Relaxed structures: In2GaAlO6

In In2GaAlO6, one Al atom in 4 was replaced by Si, Zn or Cd. All runs used one cell of 40 atoms, in which the atoms and the lattice relaxed.

Si substituting for Al in In2GaAlO6 (P-6m2), 1 in 4, relaxed in PBEsol (VASP):
{"group": "P-6m2", "cell": {"a": 6.608, "c": 11.986}, "sites": [["Al", "3j", 0.5036, 0.0071, 0], ["Ga", "1d", "1/3", "2/3", 0.5], ["Ga", "3k", 0.3333, 0.1666, 0.5], ["In", "2i", "2/3", "1/3", 0.2448], ["In", "6n", 0.167, 0.3341, 0.2466], ["O", "1e", "2/3", "1/3", 0], ["O", "1f", "2/3", "1/3", 0.5], ["O", "2g", 0, 0, 0.1492], ["O", "2h", "1/3", "2/3", 0.3341], ["O", "3j", 0.1541, 0.3082, 0], ["O", "3k", 0.1663, 0.3326, 0.5], ["O", "6n", 0.005, 0.5025, 0.1527], ["O", "6n", 0.3332, 0.1666, 0.3323], ["Si", "1a", 0, 0, 0]]}

Zn substituting for Al in In2GaAlO6 (P-6m2), 1 in 4, spin-polarized, relaxed in PBEsol (VASP):
{"group": "P-6m2", "cell": {"a": 6.622, "c": 11.989}, "sites": [["Al", "3j", 0.0007, 0.5004, 0], ["Ga", "1d", "1/3", "2/3", 0.5], ["Ga", "3k", 0.3331, 0.1666, 0.5], ["In", "2i", "2/3", "1/3", 0.2475], ["In", "6n", 0.1674, 0.3349, 0.2465], ["O", "1e", "2/3", "1/3", 0], ["O", "1f", "2/3", "1/3", 0.5], ["O", "2g", 0, 0, 0.1628], ["O", "2h", "1/3", "2/3", 0.3355], ["O", "3j", 0.1782, 0.3564, 0], ["O", "3k", 0.167, 0.3339, 0.5], ["O", "6n", 0.3334, 0.1667, 0.3361], ["O", "6n", 0.5015, 0.003, 0.1583], ["Zn", "1a", 0, 0, 0]]}

Cd substituting for Al in In2GaAlO6 (P-6m2), 1 in 4, spin-polarized, relaxed in PBEsol (VASP):
{"group": "P-6m2", "cell": {"a": 6.663, "c": 12.052}, "sites": [["Al", "3j", 0.0015, 0.5007, 0], ["Cd", "1a", 0, 0, 0], ["Ga", "1d", "1/3", "2/3", 0.5], ["Ga", "3k", 0.3338, 0.1669, 0.5], ["In", "2i", "2/3", "1/3", 0.2475], ["In", "6n", 0.1687, 0.3373, 0.2501], ["O", "1e", "2/3", "1/3", 0], ["O", "1f", "2/3", "1/3", 0.5], ["O", "2g", 0, 0, 0.174], ["O", "2h", "1/3", "2/3", 0.3369], ["O", "3j", 0.1867, 0.3734, 0], ["O", "3k", 0.1672, 0.3344, 0.5], ["O", "6n", 0.3353, 0.1677, 0.3375], ["O", "6n", 0.5018, 0.0036, 0.1598]]}
